Relaxed structures: Al3N2P

One point defect at a time was put into Al3N2P: P-on-Al antisite (next to 3 N); Li interstitial; H interstitial. The perfect cell has 24 atoms. Its lattice was held, and the atoms relaxed.

A neutral P-on-Al antisite (next to 3 N) in Al3N2P (P3m1), 24-atom cell, relaxed in PBE (VASP):
24
Lattice="6.6474 0 0 -3.3237 5.7568 0 0 0 8.4482" pbc="T T T"
P -0.003 0.027 1.842
P -0.003 5.726 2.044
P -1.648 2.888 2.081
P 1.642 2.888 2.081
Al -0.003 1.866 3.22
Al 3.321 1.897 3.183
Al -1.735 4.839 3.191
Al 1.729 4.839 3.191
N 3.321 1.849 5.065
N -0.003 1.938 5.118
N -1.682 4.803 5.106
N 1.677 4.803 5.106
Al 1.649 0.96 5.647
Al 4.992 0.96 5.647
Al 3.321 3.783 5.696
Al -0.003 3.867 5.666
N 3.321 3.372 7.495
N 1.573 1.032 7.594
N 5.069 1.032 7.594
N -0.003 3.892 7.585
P -0.003 0.185 8.024
Al 3.321 0.028 8.155
Al -1.67 2.907 8.16
Al 1.664 2.907 8.16

A neutral Li interstitial in Al3N2P (P3m1), 24-atom cell, relaxed in PBE (VASP):
{"group": "P3m1", "cell": {"a": 6.647, "c": 8.448}, "sites": [["Al", "1a", 0, 0, 0.6754], ["Al", "1b", "1/3", "2/3", 0.3944], ["Al", "1c", "2/3", "1/3", 0.9679], ["Al", "3d", 0.173, 0.346, 0.9612], ["Al", "3d", 0.3328, 0.1664, 0.3803], ["Al", "3d", 0.5015, 0.0029, 0.6718], ["Li", "1a", 0, 0, 0.146], ["N", "1a", 0, 0, 0.9069], ["N", "1b", "1/3", "2/3", 0.6139], ["N", "3d", 0.3316, 0.1658, 0.607], ["N", "3d", 0.5005, 0.001, 0.8981], ["P", "1c", "2/3", "1/3", 0.2454], ["P", "3d", 0.1745, 0.349, 0.2455]]}

A neutral H interstitial in Al3N2P (P3m1), 24-atom cell, relaxed in PBE (VASP):
{"group": "P3m1", "cell": {"a": 6.647, "c": 8.448}, "sites": [["Al", "1a", 0, 0, 0.9504], ["Al", "1b", "1/3", "2/3", 0.6761], ["Al", "1c", "2/3", "1/3", 0.3964], ["Al", "3d", 0.1669, 0.3339, 0.3872], ["Al", "3d", 0.3189, 0.1595, 0.6839], ["Al", "3d", 0.502, 0.004, 0.9698], ["H", "1a", 0, 0, 0.7478], ["N", "1b", "1/3", "2/3", 0.9047], ["N", "1c", "2/3", "1/3", 0.6171], ["N", "3d", 0.1719, 0.3439, 0.6077], ["N", "3d", 0.3431, 0.1715, 0.9106], ["P", "1a", 0, 0, 0.2439], ["P", "3d", 0.5018, 0.0037, 0.2494]]}
